Relaxed structures from a DFT study of B on Zr's site in HfZrO4 (Cmmm)

They can include metastable forms and reference structures, such as a clean host or a free molecule. Learned potentials proposed many of the starting structures, and made any amorphous part.

A periodic cell (BHf24O96Zr23, charge +1), relaxed in r2SCAN:
144
Lattice="-13.71 0 0 -6.855 -6.8707 9.7154 -6.855 6.8707 9.7154" pbc="T T T"
Hf -13.661 0.012 0.031
O -4.714 0.003 0.018
O -11.557 0.128 0.412
Zr -3.306 -0.005 1.553
B -10.89 0.435 1.728
O -9.745 -0.58 2.019
O -11.687 0.251 3.012
Hf -13.751 0.029 3.227
Hf -6.643 -0.029 3.184
O -4.724 -0.006 3.208
O -15.803 0.003 3.266
O -10.296 -2.083 4.811
O -13.638 -1.303 4.831
O -6.937 -1.319 4.78
O -6.948 1.289 4.77
O -10.248 2.035 4.83
O -3.439 -2.108 4.855
Zr -17.129 -0.002 4.882
Zr -10.536 -0.028 4.863
O -13.733 1.319 4.874
O -3.435 2.104 4.863
O -9.03 -0.02 6.363
Hf -6.938 -0.008 6.429
O -12.357 3.391 6.447
O -5.524 3.388 6.445
Hf -17.15 -3.441 6.47
O -15.064 -3.43 6.474
O -12.36 -3.408 6.459
Hf -10.285 -3.438 6.491
O -8.207 -3.439 6.472
O -5.523 -3.399 6.455
O -15.834 -0.03 6.501
Hf -13.786 -0.007 6.489
O -11.677 -0.004 6.457
O -4.825 -0.008 6.457
Hf -17.15 3.446 6.464
O -15.068 3.45 6.492
Hf -10.28 3.415 6.473
O -8.202 3.443 6.486
O -6.786 -5.555 8.109
O -13.579 -5.54 8.058
O -17.225 -4.772 8.073
O -10.293 -4.758 8.079
Zr -13.703 -3.46 8.089
Zr -6.852 -3.435 8.09
O -17.165 -2.148 8.144
O -10.297 -2.109 8.087
O -13.724 -1.332 8.091
O -6.898 -1.314 8.064
Zr -17.209 -0.029 8.118
Zr -10.256 -0.007 8.114
O -13.721 1.311 8.086
O -6.896 1.311 8.059
O -17.149 2.119 8.123
O -10.284 2.092 8.083
Zr -13.679 3.441 8.086
Zr -6.832 3.431 8.093
O -10.3 4.736 8.074
O -17.225 4.758 8.1
O -13.59 5.527 8.066
O -6.74 5.554 8.132
O -19.237 -3.457 9.732
Hf -17.159 -3.527 9.703
O -15.081 -3.51 9.704
O -12.377 -3.438 9.724
Hf -10.297 -3.439 9.716
O -8.218 -3.416 9.686
O -18.51 -0.009 9.729
O -15.818 -0.01 9.703
Hf -13.715 -0.01 9.705
O -11.632 -0.007 9.697
O -8.954 -0.005 9.71
Hf -6.88 0.004 9.704
O -19.209 3.445 9.739
Hf -17.125 3.441 9.676
O -12.359 3.408 9.723
Hf -10.28 3.425 9.71
O -8.197 3.43 9.691
O -15.057 3.467 9.695
O -20.704 -5.528 11.323
O -10.267 -4.765 11.327
Zr -20.61 -3.423 11.33
Zr -13.738 -3.446 11.326
O -17.143 -2.204 11.323
O -10.297 -2.119 11.334
O -20.59 -1.317 11.321
O -13.727 -1.336 11.326
Zr -17.137 -0.038 11.334
O -20.587 1.325 11.319
O -13.718 1.31 11.326
O -10.282 2.109 11.333
O -17.145 2.16 11.319
Zr -20.58 3.44 11.333
Zr -13.721 3.417 11.326
O -10.258 4.757 11.323
O -13.692 5.535 11.332
O -20.617 5.555 11.347
O -13.744 -5.576 11.356
O -17.222 -5.023 11.406
Zr -10.305 -0.005 11.368
O -17.084 4.907 11.452
O -19.246 -3.458 12.944
Hf -17.172 -3.513 12.946
O -15.089 -3.457 12.93
O -12.386 -3.465 12.948
Hf -10.304 -3.44 12.95
Hf -20.581 0.007 12.947
O -18.48 -0.007 12.937
O -15.8 -0.009 12.928
O -19.22 3.422 12.94
O -15.063 3.404 12.945
O -12.37 3.444 12.946
Hf -10.287 3.431 12.949
O -21.936 -3.427 12.963
O -22.655 -0.001 12.956
Hf -13.706 -0.012 12.95
O -11.638 -0.005 12.964
O -21.917 3.441 12.961
Hf -17.14 3.382 12.987
O -17.147 -2.167 14.541
Zr -20.587 -3.425 14.57
Zr -13.745 -3.442 14.557
O -10.297 -2.123 14.571
O -20.572 -1.323 14.56
O -13.726 -1.339 14.565
Zr -23.986 0.001 14.64
Zr -17.129 -0.045 14.571
O -20.567 1.325 14.567
O -13.719 1.311 14.571
O -17.131 2.105 14.584
O -10.29 2.119 14.573
Zr -20.564 3.427 14.566
Zr -13.723 3.412 14.561
O -18.474 -0.022 16.146
O -22.658 -0.008 16.229
Hf -20.597 -0.006 16.196
O -15.784 -0.03 16.19
Hf -13.685 -0.012 16.199
O -11.638 -0.006 16.178
Zr -17.181 -0.012 17.775
Zr -24.024 -0.006 17.972
O -22.481 0.037 19.081
Hf -20.562 -0.008 19.416
O -15.748 -0.016 19.367

A periodic cell (BHf24O96Zr23, charge +3), relaxed in r2SCAN:
144
Lattice="-13.71 0 0 -6.855 -6.8707 9.7154 -6.855 6.8707 9.7154" pbc="T T T"
Hf -6.839 -0.012 0.016
O -9.02 -0.216 0.343
B -9.428 -0.74 1.611
Zr -3.57 0.004 1.634
O -11.075 0.68 1.762
O -8.959 -0.262 2.879
O -11.601 0.406 3.062
O -15.821 0.005 3.19
Hf -6.839 -0.027 3.219
Hf -13.806 0.056 3.2
O -4.789 -0.011 3.28
Zr -13.675 -3.417 4.843
O -10.285 -2.073 4.823
O -13.618 -1.286 4.779
O -6.868 -1.325 4.847
Zr -10.172 0.016 4.797
O -13.717 1.335 4.831
O -6.945 1.305 4.807
O -10.196 2.117 4.844
O -17.123 -2.125 4.871
Zr -17.103 -0.005 4.881
O -17.117 2.111 4.855
O -11.562 0.019 6.346
Hf -17.13 -3.462 6.447
Hf -13.658 0.006 6.443
O -8.918 0.004 6.407
Hf -17.13 3.435 6.445
O -12.356 -3.458 6.485
O -15.048 -3.422 6.451
Hf -10.272 -3.413 6.483
O -8.19 -3.445 6.467
O -5.489 -3.45 6.487
O -15.754 -0.02 6.465
Hf -6.823 0.006 6.462
O -4.749 0.015 6.469
O -12.345 3.442 6.46
Hf -10.262 3.43 6.505
O -5.495 3.421 6.46
O -15.054 3.451 6.481
O -8.178 3.476 6.496
O -13.856 -5.575 8.118
O -10.267 -4.752 8.079
Zr -13.728 -3.429 8.093
Zr -6.859 -3.414 8.094
O -17.127 -2.141 8.096
O -10.274 -2.098 8.076
O -13.679 -1.324 8.064
O -6.845 -1.308 8.074
Zr -17.097 0.003 8.092
Zr -10.274 0.006 8.052
O -13.665 1.312 8.065
O -6.835 1.336 8.078
O -17.103 2.122 8.091
O -10.252 2.112 8.091
Zr -13.685 3.425 8.085
Zr -6.815 3.443 8.096
O -17.133 4.795 8.122
O -10.273 4.771 8.092
O -13.767 5.565 8.088
O -6.781 -5.555 8.152
O -17.114 -4.834 8.163
O -6.762 5.579 8.158
Hf -7.103 -6.849 9.725
O -15.074 -3.46 9.734
O -19.216 -3.416 9.709
Hf -17.152 -3.401 9.672
O -12.37 -3.448 9.689
Hf -10.287 -3.426 9.707
O -8.204 -3.423 9.705
Hf -20.548 0.019 9.697
O -18.453 -0.003 9.7
O -15.77 -0.003 9.71
Hf -13.676 -0.01 9.699
O -11.595 0.001 9.677
O -8.917 0.007 9.667
Hf -17.09 3.408 9.682
O -15.019 3.425 9.716
O -12.331 3.426 9.69
Hf -10.253 3.44 9.719
O -19.165 3.454 9.724
O -8.167 3.477 9.712
O -9.021 6.86 9.726
O -13.673 -5.564 11.334
O -20.626 -5.519 11.283
O -10.308 -4.766 11.319
Zr -20.564 -3.393 11.331
Zr -13.698 -3.437 11.331
O -17.114 -2.159 11.331
O -10.277 -2.111 11.322
O -20.557 -1.294 11.32
O -13.677 -1.329 11.321
Zr -17.129 0.003 11.319
Zr -10.237 0.001 11.289
O -20.541 1.343 11.321
O -13.669 1.303 11.324
O -10.247 2.115 11.326
O -17.119 2.15 11.33
Zr -20.523 3.45 11.326
Zr -13.645 3.398 11.328
O -10.291 4.771 11.331
O -16.962 4.903 11.32
O -13.61 5.52 11.318
O -20.473 5.604 11.3
O -17.326 -4.85 11.436
O -21.914 -3.428 12.942
O -15.065 -3.417 12.935
Hf -10.284 -3.435 12.935
Hf -20.545 0.021 12.943
O -15.761 -0.004 12.934
Hf -13.677 -0.015 12.944
O -11.602 -0.003 12.917
O -15.018 3.425 12.942
Hf -10.25 3.433 12.941
O -21.877 3.472 12.941
O -19.169 3.463 12.93
O -19.225 -3.389 12.966
Hf -17.149 -3.358 13.029
O -12.364 -3.443 12.96
O -22.632 0.004 12.952
O -18.443 0.001 12.955
Hf -17.092 3.432 12.971
O -12.328 3.421 12.962
Zr -17.059 0.031 14.549
Zr -10.313 -0.009 14.51
Zr -20.577 -3.413 14.569
Zr -13.72 -3.431 14.565
O -17.124 -2.089 14.603
O -10.282 -2.108 14.563
O -20.553 -1.3 14.569
O -13.65 -1.315 14.594
O -20.537 1.343 14.561
O -13.642 1.304 14.587
O -23.973 2.098 14.566
O -17.097 2.137 14.557
Zr -13.682 3.423 14.569
O -22.596 -0.012 16.136
Hf -20.493 0.01 16.164
O -18.455 0.032 16.163
O -15.736 0.01 16.209
Hf -13.624 0.004 16.215
O -11.514 -0.002 16.296
Zr -23.721 -0.026 17.723
Zr -17.154 0.008 17.754
O -18.514 0.011 19.381

A periodic cell (BHf24O96Zr23, charge +2, atomic moments summing to 0.9 μB), relaxed in r2SCAN:
144
Lattice="-13.71 0 0 -6.855 -6.8707 9.7154 -6.855 6.8707 9.7154" pbc="T T T"
Hf -13.697 0.015 0.022
O -4.721 -0.006 0.033
O -11.58 0.185 0.402
Zr -3.317 -0.007 1.563
B -11.039 0.62 1.662
O -9.79 -0.717 2.075
O -11.623 0.272 2.96
Hf -13.753 0.025 3.228
Hf -6.616 -0.019 3.206
O -4.701 -0.006 3.221
O -15.78 -0.004 3.27
O -10.299 -2.094 4.8
O -13.596 -1.295 4.831
O -6.931 -1.316 4.79
O -6.943 1.292 4.786
O -10.253 2.033 4.832
O -3.43 -2.111 4.862
Zr -17.109 -0.005 4.894
Zr -10.511 -0.03 4.926
O -13.697 1.316 4.87
O -17.138 2.103 4.863
O -9.029 -0.025 6.375
Hf -6.919 -0.009 6.442
O -5.522 3.394 6.449
Hf -17.15 3.46 6.439
Hf -17.141 -3.458 6.464
O -15.054 -3.42 6.471
O -12.354 -3.411 6.474
Hf -10.278 -3.422 6.522
O -8.204 -3.427 6.477
O -5.514 -3.406 6.465
O -15.818 -0.035 6.505
Hf -13.775 -0.002 6.499
O -11.667 -0.004 6.494
O -4.814 -0.016 6.457
O -15.067 3.446 6.494
O -12.356 3.396 6.462
Hf -10.28 3.405 6.498
O -8.203 3.443 6.492
O -6.802 -5.552 8.111
O -13.617 -5.544 8.081
O -17.194 -4.778 8.086
O -10.291 -4.757 8.089
Zr -13.703 -3.454 8.097
Zr -6.852 -3.432 8.099
O -17.158 -2.15 8.13
O -10.29 -2.106 8.106
O -13.718 -1.329 8.1
O -6.893 -1.311 8.074
Zr -17.201 -0.06 8.119
O -13.718 1.316 8.095
O -6.891 1.314 8.067
O -17.147 2.091 8.085
O -10.277 2.091 8.099
Zr -13.684 3.446 8.095
Zr -6.836 3.433 8.096
O -17.218 4.739 8.112
O -10.298 4.735 8.084
O -13.607 5.533 8.081
O -6.741 5.556 8.142
Zr -10.249 -0.005 8.155
Hf -17.131 3.343 9.617
Hf -17.156 -3.497 9.692
O -15.08 -3.497 9.715
O -19.232 -3.445 9.734
O -12.375 -3.442 9.73
Hf -10.295 -3.442 9.73
O -8.215 -3.418 9.698
O -18.499 -0.004 9.731
O -15.816 -0.008 9.707
Hf -13.713 -0.008 9.716
O -11.627 -0.005 9.716
O -8.944 -0.003 9.735
Hf -6.871 0.009 9.714
O -19.197 3.436 9.742
O -12.361 3.419 9.732
Hf -10.278 3.429 9.724
O -8.193 3.436 9.702
O -15.069 3.464 9.713
Hf -13.717 6.865 9.714
O -20.68 -5.525 11.335
O -10.264 -4.768 11.336
Zr -20.608 -3.412 11.336
Zr -13.733 -3.442 11.334
O -17.137 -2.191 11.333
O -10.294 -2.119 11.342
O -20.579 -1.311 11.332
O -13.725 -1.332 11.337
Zr -17.133 -0.049 11.345
O -20.577 1.329 11.331
O -13.715 1.312 11.335
O -10.278 2.111 11.343
O -17.137 2.152 11.325
Zr -20.573 3.44 11.337
Zr -13.714 3.416 11.336
O -10.252 4.759 11.334
O -20.593 5.559 11.348
O -13.745 -5.574 11.374
O -17.252 -4.971 11.368
Zr -10.299 -0.003 11.39
O -13.719 5.541 11.363
O -17.026 4.906 11.453
O -15.093 -3.46 12.935
Hf -10.299 -3.444 12.948
O -15.799 0 12.944
O -19.192 3.436 12.936
O -19.239 -3.452 12.95
Hf -17.17 -3.48 12.971
O -12.383 -3.465 12.957
O -21.931 -3.428 12.97
O -22.649 0.001 12.972
Hf -20.574 0.011 12.957
O -18.472 -0.001 12.953
Hf -13.702 -0.008 12.959
O -11.633 -0.003 12.981
Hf -17.127 3.288 13.044
O -21.902 3.448 12.969
O -15.066 3.397 12.954
O -12.363 3.448 12.954
Hf -10.277 3.435 12.954
Zr -20.582 -3.424 14.577
Zr -13.744 -3.438 14.563
O -17.148 -2.17 14.559
O -10.291 -2.117 14.567
O -20.571 -1.32 14.572
O -13.728 -1.336 14.571
Zr -17.119 -0.068 14.586
Zr -23.987 0.003 14.648
O -20.56 1.331 14.578
O -13.716 1.314 14.582
O -23.99 2.113 14.575
O -17.126 2.083 14.628
Zr -20.548 3.433 14.573
Zr -13.711 3.416 14.572
Hf -20.585 -0.004 16.203
O -18.477 -0.023 16.161
O -15.785 -0.041 16.207
Hf -13.681 -0.01 16.204
O -11.63 -0.012 16.193
O -22.659 -0.011 16.259
Zr -17.185 -0.012 17.786
Zr -23.986 -0.016 17.966
O -22.518 -0.018 19.204
O -15.756 -0.011 19.379

A periodic cell (BHf12O48Zr11, charge +3), relaxed in r2SCAN:
72
Lattice="6.855 -6.8707 0 -6.855 -6.8707 0 0 0 -9.7154" pbc="T T T"
O -1.372 -10.321 -9.707
Hf -3.442 -10.242 -9.69
Hf 0.027 -6.849 -9.696
O -2.219 -6.687 -9.628
O -3.383 -6.265 -8.773
O -3.29 -4.921 -8.351
O 0.072 -12.458 -8.162
O 0.009 -1.326 -8.173
Zr 0.006 -10.324 -8.119
O 3.394 -9.031 -8.113
O -0.011 -8.204 -8.133
Zr 3.302 -6.845 -8.069
O -0.05 -5.568 -8.087
O 3.391 -4.721 -8.098
Zr -0.015 -3.455 -8.117
O -3.421 -8.805 -8.006
B -3.402 -7.55 -7.359
O -4.619 -7.087 -6.709
O -2.26 -7.124 -6.6
O -1.351 -10.347 -6.491
O 1.364 -10.342 -6.517
Hf -0.115 -6.927 -6.5
O 2.031 -6.879 -6.467
O 4.779 -6.868 -6.532
O -1.367 -3.424 -6.5
O 1.339 -3.444 -6.499
Hf 0.022 -0.049 -6.55
Hf 3.428 -10.252 -6.441
Hf 3.416 -3.482 -6.417
O 0.161 -12.469 -4.922
Zr 0.003 -10.333 -4.88
O 3.421 -8.989 -4.902
O -0.023 -8.217 -4.878
Zr 3.456 -6.853 -4.887
Zr -3.608 -6.843 -4.894
O -0.095 -5.575 -4.91
O -3.465 -4.774 -4.902
Zr 0 -3.456 -4.878
O 0.062 -1.315 -4.884
O -3.484 -8.978 -4.84
O 3.417 -4.759 -4.832
O -2.106 -6.855 -3.391
O -1.364 -10.353 -3.267
Hf 3.411 -10.31 -3.262
Hf -6.849 -6.871 -3.253
Hf 0.017 -6.874 -3.289
O 2.064 -6.853 -3.277
O 4.776 -6.835 -3.25
O -1.364 -3.413 -3.261
Hf -3.446 -10.259 -3.223
O 1.331 -10.278 -3.236
O -4.74 -6.85 -3.171
O 1.336 -3.47 -3.246
Zr -3.217 -6.828 -1.786
O 3.415 -8.931 -1.702
Zr 3.368 -6.784 -1.683
O 0.015 -12.433 -1.592
Zr -0.035 -10.299 -1.634
O -3.444 -8.891 -1.577
O -0.211 -8.151 -1.612
O -0.095 -5.564 -1.638
O -3.451 -4.755 -1.636
O 3.414 -4.698 -1.571
Zr -0.013 -3.434 -1.635
O 0.06 -1.295 -1.604
Hf 3.414 -10.171 -0.112
O 1.342 -10.268 -0.041
O 2.032 -6.87 -0.037
O 4.666 -6.887 -0.006
Hf 6.592 -6.879 -0.02
O -1.362 -3.375 -0.034
O 1.343 -3.445 -0.007

A periodic cell (BHf12O48Zr11, charge +3), relaxed in HSE06:
72
Lattice="6.855 -6.8707 0 -6.855 -6.8707 0 0 0 -9.7154" pbc="T T T"
O -1.366 -3.433 -9.707
O -2.203 -7.094 -9.4
O -0.075 -12.412 -8.162
Zr 0.018 -10.311 -8.112
O 3.395 -9.018 -8.11
O -3.284 -8.837 -8.131
O 0.074 -8.215 -8.134
B -2.604 -7.615 -8.135
Zr 3.261 -6.867 -8.103
O 0.026 -5.547 -8.115
O 3.376 -4.74 -8.122
Zr 0.005 -3.435 -8.113
O 0.071 -1.292 -8.147
O -4.237 -6.172 -7.961
O -3.654 -4.868 -7.993
O -2.137 -7.139 -6.868
O -4.749 -6.451 -6.682
O -1.345 -10.321 -6.504
O 1.316 -10.282 -6.458
Hf -0.003 -6.89 -6.516
O 4.722 -6.88 -6.543
Hf 6.753 -6.84 -6.529
O -1.356 -3.395 -6.514
O 1.337 -3.417 -6.5
Hf 3.427 -3.446 -6.484
Hf 3.401 -10.228 -6.414
O 2.076 -6.891 -6.449
Zr -3.387 -6.869 -5
O 0.006 -12.428 -4.876
Zr -0.03 -10.306 -4.87
O -3.47 -8.933 -4.908
O -0.048 -8.19 -4.877
Zr 3.497 -6.852 -4.865
O -0.096 -5.548 -4.924
O -3.357 -4.788 -4.883
O 3.438 -4.748 -4.882
Zr -0.023 -3.426 -4.885
O 0.098 -1.296 -4.919
O 3.407 -8.977 -4.815
O -2.071 -6.885 -3.376
O 1.328 -10.328 -3.251
Hf -6.769 -6.872 -3.256
O -4.628 -6.864 -3.29
Hf 0.055 -6.861 -3.286
O 2.103 -6.837 -3.279
O 1.311 -3.479 -3.253
Hf 3.399 -3.421 -3.268
O -1.369 -10.306 -3.245
O 4.794 -6.885 -3.234
Hf -3.443 -3.484 -3.239
O -1.35 -3.394 -3.249
Zr -3.181 -6.899 -1.778
O -0.099 -8.179 -1.656
Zr 3.391 -6.87 -1.676
O 0.074 -12.444 -1.597
Zr -0.023 -10.306 -1.637
O 3.399 -9.01 -1.621
O -3.475 -8.922 -1.623
O -0.176 -5.564 -1.626
O -3.43 -4.862 -1.566
O 3.427 -4.754 -1.643
Zr -0.024 -3.432 -1.629
O 0.072 -1.31 -1.596
O 2.041 -6.87 -0.061
O -1.347 -10.315 -0.019
O 1.325 -10.311 -0.036
Hf 3.396 -10.281 -0.04
Hf -0.026 -6.873 -0.006
O 4.662 -6.896 -0.004
Hf 6.593 -6.871 -0.01
Hf 3.425 -3.453 -0.047
O 1.335 -3.434 -0.023

A periodic cell (BHf12O48Zr11, charge +2, net moment 1 μB), relaxed in HSE06:
72
Lattice="6.855 -6.8707 0 -6.855 -6.8707 0 0 0 -9.7154" pbc="T T T"
Hf 0 -13.727 -9.674
O -1.333 -10.254 -9.712
O 1.344 -10.298 -9.655
Hf 0.003 -6.858 -9.689
O -1.326 -3.48 -9.704
O 2.153 -6.877 -9.637
O 1.372 -3.428 -9.637
O -4.709 -6.632 -9.271
O -0.094 -12.381 -8.081
Zr -0.03 -10.284 -8.064
O 3.488 -9.025 -8.07
Zr 3.566 -6.914 -8.118
O -3.586 -4.894 -8.061
O 3.466 -4.76 -8.077
Zr -0.01 -3.429 -8.066
O -0.027 -1.32 -8.059
O 0.009 -8.18 -8.042
B -4.304 -6.088 -8.04
O -0.024 -5.553 -8.034
O -3.245 -8.937 -7.899
O -2.763 -7.792 -7.49
O -4.727 -6.563 -6.777
Hf 0.002 -13.71 -6.462
Hf 0.282 -6.866 -6.475
O 2.211 -6.854 -6.456
O 1.359 -3.482 -6.457
O -1.345 -3.444 -6.457
O -1.342 -10.357 -6.426
O 1.333 -10.283 -6.449
O 4.803 -6.851 -6.433
Hf 3.436 -3.631 -6.354
Hf -3.436 -3.449 -6.43
O -3.442 -8.981 -4.879
O -0.065 -8.173 -4.9
O -0.061 -5.558 -4.893
O -3.359 -4.833 -4.864
O 0.095 -1.311 -4.871
O 0.024 -12.418 -4.811
Zr -0.006 -10.301 -4.829
O 3.445 -9.019 -4.837
Zr 3.525 -6.933 -4.777
Zr -0.003 -3.435 -4.836
Zr -3.555 -6.905 -4.724
O 3.471 -4.808 -4.73
O 2.097 -6.902 -3.272
O -1.325 -10.261 -3.187
O 1.358 -10.313 -3.244
Hf -3.414 -10.24 -3.19
O -4.768 -6.879 -3.245
O -2.16 -6.896 -3.235
Hf -0.051 -6.874 -3.227
O 4.777 -6.938 -3.158
Hf 6.847 -6.872 -3.188
Hf -3.409 -3.491 -3.211
O -1.311 -3.415 -3.193
O 1.35 -3.436 -3.243
O 0.077 -12.416 -1.587
Zr 0.056 -10.28 -1.591
O 3.41 -9.008 -1.596
O 0.111 -8.195 -1.628
Zr 3.325 -6.908 -1.6
O 0.115 -5.531 -1.635
O -3.477 -4.784 -1.594
O 3.432 -4.763 -1.598
Zr 0.055 -3.449 -1.588
O 0.149 -1.314 -1.55
O -3.513 -8.968 -1.543
Zr -3.414 -6.868 -1.407
O -1.943 -6.858 -0.25
O 4.79 -6.885 -0.036
Hf 3.453 -3.518 -0.032
Hf -3.42 -3.441 -0.007

A periodic cell (BHf12O48Zr11, charge +1), relaxed in HSE06:
72
Lattice="6.855 -6.8707 0 -6.855 -6.8707 0 0 0 -9.7154" pbc="T T T"
Hf -3.394 -10.295 -9.708
Hf 0.002 -6.862 -9.695
Hf -3.413 -3.53 -9.685
O -1.321 -3.506 -9.706
O 1.354 -10.341 -9.644
Hf -6.797 -6.854 -9.641
O 2.152 -6.867 -9.63
O 1.364 -3.419 -9.637
O -4.676 -6.737 -9.267
O -0.124 -12.386 -8.07
Zr -0.025 -10.297 -8.064
O 3.486 -9.059 -8.076
O 0.029 -8.189 -8.06
Zr 3.584 -6.908 -8.118
O 3.475 -4.716 -8.077
Zr -0.012 -3.432 -8.062
O -3.35 -8.829 -7.954
O -0.018 -5.558 -8.04
O -3.484 -5.032 -7.985
O -0.047 -1.328 -8.047
B -4.011 -6.44 -7.943
O -2.876 -7.461 -7.683
O -4.791 -6.615 -6.656
Hf 0.264 -6.879 -6.488
O 2.188 -6.871 -6.473
Hf -3.439 -3.512 -6.452
O 1.342 -3.462 -6.45
Hf 0.01 -13.712 -6.448
O -1.335 -10.312 -6.431
O 1.331 -10.307 -6.447
O 4.783 -6.862 -6.432
O -1.343 -3.451 -6.449
Hf 3.435 -3.483 -6.408
O 3.442 -9.014 -4.853
O -3.422 -8.943 -4.862
O -0.061 -8.177 -4.9
O -0.061 -5.564 -4.898
O -0.007 -12.415 -4.794
Zr -0.005 -10.304 -4.827
Zr 3.489 -6.908 -4.796
O -3.365 -4.82 -4.836
O 3.461 -4.767 -4.8
Zr -0.005 -3.439 -4.837
O 0.066 -1.315 -4.846
Zr -3.617 -6.882 -4.74
O -2.165 -6.885 -3.268
O 2.095 -6.891 -3.263
Hf -3.41 -10.282 -3.197
O -1.319 -10.277 -3.181
O 1.36 -10.303 -3.248
O -4.796 -6.872 -3.228
Hf -0.094 -6.874 -3.227
O 4.756 -6.921 -3.164
Hf 6.82 -6.881 -3.172
Hf -3.404 -3.446 -3.205
O -1.309 -3.414 -3.184
O 1.354 -3.436 -3.247
O 0.093 -12.421 -1.571
Zr 0.07 -10.282 -1.588
O -3.51 -8.962 -1.578
O 0.137 -8.204 -1.632
Zr 3.328 -6.898 -1.589
O 0.149 -5.528 -1.646
O -3.501 -4.783 -1.612
O 3.433 -4.744 -1.569
Zr 0.068 -3.454 -1.583
O 3.413 -9.023 -1.546
O 0.137 -1.315 -1.54
Zr -3.444 -6.869 -1.412
O -1.911 -6.825 -0.354
O -1.317 -10.243 -0.006
O 4.801 -6.885 -0.027

A periodic cell (BHf12O48Zr11, charge -1), relaxed in HSE06:
72
Lattice="6.855 -6.8707 0 -6.855 -6.8707 0 0 0 -9.7154" pbc="T T T"
Hf -3.415 -10.274 -9.666
O -1.31 -10.336 -9.706
Hf 0.035 -6.862 -9.697
O -1.314 -3.438 -9.696
O -2.107 -6.626 -9.342
O -0.035 -12.416 -8.096
Zr 0.012 -10.322 -8.095
O -3.433 -9.119 -8.095
O 3.398 -9.053 -8.095
O 0.035 -8.212 -8.096
Zr 3.45 -6.894 -8.095
B -2.499 -6.097 -8.096
O 0.101 -5.513 -8.096
O -3.21 -4.897 -8.095
O 3.421 -4.839 -8.095
Zr 0.063 -3.403 -8.095
O -0.004 -1.328 -8.095
O -2.105 -6.626 -6.852
O 1.361 -10.361 -6.475
Hf -3.415 -10.274 -6.524
O -1.31 -10.335 -6.485
Hf -6.831 -6.868 -6.474
Hf 0.033 -6.863 -6.493
O 2.075 -6.9 -6.47
O 4.726 -6.91 -6.472
O -1.314 -3.438 -6.495
Hf -3.401 -3.444 -6.444
O 1.339 -3.443 -6.442
O -4.893 -6.84 -6.225
Zr -0.011 -10.334 -4.861
O -3.353 -8.969 -4.882
O 3.433 -9.005 -4.872
O -0.096 -8.198 -4.907
Zr -3.48 -6.876 -4.94
O -0.034 -5.557 -4.862
O -3.379 -4.767 -4.85
Zr -0.005 -3.43 -4.855
O -0.1 -12.402 -4.824
Zr 3.421 -6.847 -4.845
O 3.424 -4.782 -4.82
O -0.076 -1.353 -4.84
Hf -3.416 -10.29 -3.239
O -1.323 -10.282 -3.238
O 1.336 -10.298 -3.238
O -4.75 -6.874 -3.238
O -2.106 -6.867 -3.237
Hf -0.084 -6.889 -3.239
O 2.057 -6.929 -3.237
O 4.737 -6.911 -3.238
Hf -3.418 -3.453 -3.238
O -1.335 -3.458 -3.238
O 1.341 -3.408 -3.237
Hf 0.009 -0.022 -3.239
O -0.1 -12.403 -1.653
O 3.424 -4.781 -1.656
Zr -0.011 -10.334 -1.615
O -3.352 -8.97 -1.594
O 3.432 -9.005 -1.603
O -0.095 -8.197 -1.569
Zr 3.421 -6.847 -1.632
O -0.034 -5.558 -1.613
O -3.38 -4.766 -1.625
Zr -0.005 -3.43 -1.62
O -0.077 -1.353 -1.637
Zr -3.475 -6.875 -1.529
O -4.894 -6.842 -0.253
O 1.36 -10.36 -0.001
Hf -6.832 -6.868 -0.001
O 2.076 -6.899 -0.006
O 4.725 -6.91 -0.004
Hf -3.401 -3.443 -0.031
O 1.339 -3.443 -0.033

A periodic cell (BHf12O48Zr11, net moment 1 μB), relaxed in HSE06:
72
Lattice="6.855 -6.8707 0 -6.855 -6.8707 0 0 0 -9.7154" pbc="T T T"
O -1.343 -10.294 -9.679
Hf 0.039 -6.855 -9.697
O -1.314 -3.437 -9.707
O 1.37 -3.396 -9.713
O -2.11 -6.638 -9.339
O -0.036 -12.405 -8.096
Zr 0.033 -10.315 -8.095
O 3.399 -9.066 -8.095
O -3.434 -9.022 -8.095
O 0.043 -8.205 -8.095
Zr 3.45 -6.925 -8.095
B -2.5 -6.107 -8.096
O 0.098 -5.501 -8.096
O -3.208 -4.906 -8.096
O 3.419 -4.822 -8.095
Zr 0.028 -3.398 -8.095
O -0.014 -1.319 -8.096
O -2.109 -6.638 -6.854
O 1.355 -10.36 -6.469
O -1.344 -10.294 -6.512
Hf -6.834 -6.859 -6.474
Hf 0.038 -6.855 -6.494
O 2.082 -6.895 -6.471
O 4.72 -6.902 -6.471
O -1.314 -3.438 -6.484
O 1.369 -3.396 -6.477
Hf 3.44 -3.554 -6.425
Hf -3.404 -3.467 -6.443
O -4.889 -6.849 -6.229
Zr -0.011 -10.317 -4.857
O -3.359 -9 -4.896
O 3.433 -9.026 -4.869
O -0.097 -8.189 -4.907
Zr -3.477 -6.889 -4.942
O -0.019 -5.54 -4.868
O -3.38 -4.785 -4.851
Zr 0 -3.414 -4.853
O -0.108 -12.385 -4.83
Zr 3.421 -6.913 -4.84
O 3.42 -4.798 -4.809
O -0.078 -1.343 -4.837
Hf -3.416 -10.26 -3.238
O -1.33 -10.277 -3.237
O 1.329 -10.297 -3.238
Hf -6.844 -6.874 -3.238
O -4.751 -6.888 -3.238
O -2.103 -6.88 -3.237
Hf -0.084 -6.871 -3.238
O 2.061 -6.944 -3.238
O 4.734 -6.917 -3.238
Hf -3.416 -3.488 -3.238
O -1.325 -3.457 -3.237
O 1.348 -3.404 -3.238
O 3.421 -4.798 -1.667
O -0.106 -12.385 -1.645
Zr -0.011 -10.318 -1.618
O -3.36 -9.001 -1.58
O 3.433 -9.026 -1.607
O -0.096 -8.188 -1.569
Zr 3.421 -6.912 -1.636
O -0.018 -5.541 -1.608
O -3.382 -4.785 -1.623
Zr 0 -3.413 -1.623
O -0.076 -1.343 -1.639
Zr -3.475 -6.889 -1.531
O -4.888 -6.852 -0.245
O 1.355 -10.359 -0.006
Hf -6.834 -6.859 -0.001
O 2.082 -6.894 -0.004
O 4.72 -6.904 -0.004
Hf 3.44 -3.554 -0.049
Hf -3.404 -3.466 -0.031
